Computed properties of Ba2AuAg3Ge4 (P-4m2)

This crystal was modelled from Ba2AuAg3Sn4 (P-4m2) by replacing Sn by Ge.

The geometry is from r2SCAN (VASP, 520 eV cutoff) under symmetry constraints. Values from PBEsol (VASP), the machine-learned potential PET-OMAD-S and BEEF-vdW (VASP) follow a separate relaxation.

Computing times, on virtual CPUs of a shared AMD EPYC server
Method | k-points | One run
r2SCAN (VASP) | 7×7×3 | 3.6 min on 4 CPUs
PBEsol (VASP) | 7×7×3 | 2.7 min on 2 CPUs
BEEF-vdW (VASP) | 7×7×3 | 3.3 min on 6 CPUs
PET-OMAD-S | n/a | under 1 s on 1 CPU
One run is the wall time to compute the 10-atom cell from scratch, at fixed geometry with those k-points, plus any analysis of its bands, orbitals and charges, which differs between methods.

BEEF-vdW is a GGA with nonlocal correlation for dispersion forces, fitted with surface chemistry in mind. The density of states is a broadened average over interpolated bands, and can be 20% or more from the value at the Fermi level itself.

The crystal is tetragonal (P-4m2). Its primitive cell in extended XYZ format, in Å:
10
Lattice="4.6227 0 0 0 4.6227 0 0 0 10.7759" pbc="T T T"
Ag 0 0 0
Ag 0 2.311 6.75
Ag 2.311 0 4.026
Ge 2.311 2.311 5.388
Ge 0 0 5.388
Ge 0 2.311 9.428
Ge 2.311 0 1.348
Ba 0 2.311 2.684
Ba 2.311 0 8.092
Au 2.311 2.311 0

At 0 K, PET-OMAD-S finds no imaginary vibration in a supercell of 40 atoms.

Method | Formation energy (eV/atom) | Volume per atom (Å³) | Bulk modulus (GPa) | Density of states at E_F (states/eV per atom)
r2SCAN | −0.345 | 23.03 | n/a | 0.46
PBEsol | −0.376 | 22.22 | n/a | 0.48
PET-OMAD-S | −0.356 | 22.24 | 66 | n/a
BEEF-vdW | −0.306 | 24.34 | n/a | 0.54

It has no band gap in r2SCAN.